Relaxed structures: Sn

Hydrostatic pressure was applied to Sn. The atoms and the lattice relaxed at each pressure.

Sn (I41/amd), relaxed in LDA+SOC (VASP):
{"group": "I4_1/amd", "origin": 2, "cell": {"a": 5.78, "c": 3.16}, "sites": [["Sn", "4a", 0, 0.25, 0.875]]}

Sn (I41/amd), at 1 GPa, relaxed in LDA+SOC (VASP):
{"group": "I4_1/amd", "origin": 2, "cell": {"a": 5.751, "c": 3.141}, "sites": [["Sn", "4a", 0, 0.25, 0.875]]}

Sn (I41/amd), at 1 GPa, relaxed in LDA (SIESTA):
{"group": "I4_1/amd", "origin": 2, "cell": {"a": 5.767, "c": 3.145}, "sites": [["Sn", "4a", 0, 0.25, 0.875]]}

Sn (I41/amd), at 2 GPa, relaxed in LDA+SOC (VASP):
{"group": "I4_1/amd", "origin": 2, "cell": {"a": 5.724, "c": 3.124}, "sites": [["Sn", "4a", 0, 0.25, 0.875]]}

Sn (I41/amd), at 2 GPa, relaxed in LDA (SIESTA):
{"group": "I4_1/amd", "origin": 2, "cell": {"a": 5.74, "c": 3.126}, "sites": [["Sn", "4a", 0, 0.25, 0.875]]}

Sn (I41/amd), at 3 GPa, relaxed in LDA+SOC (VASP):
{"group": "I4_1/amd", "origin": 2, "cell": {"a": 5.699, "c": 3.108}, "sites": [["Sn", "4a", 0, 0.25, 0.875]]}

Sn (I41/amd), at 3 GPa, relaxed in LDA (SIESTA):
{"group": "I4_1/amd", "origin": 2, "cell": {"a": 5.715, "c": 3.11}, "sites": [["Sn", "4a", 0, 0.25, 0.875]]}
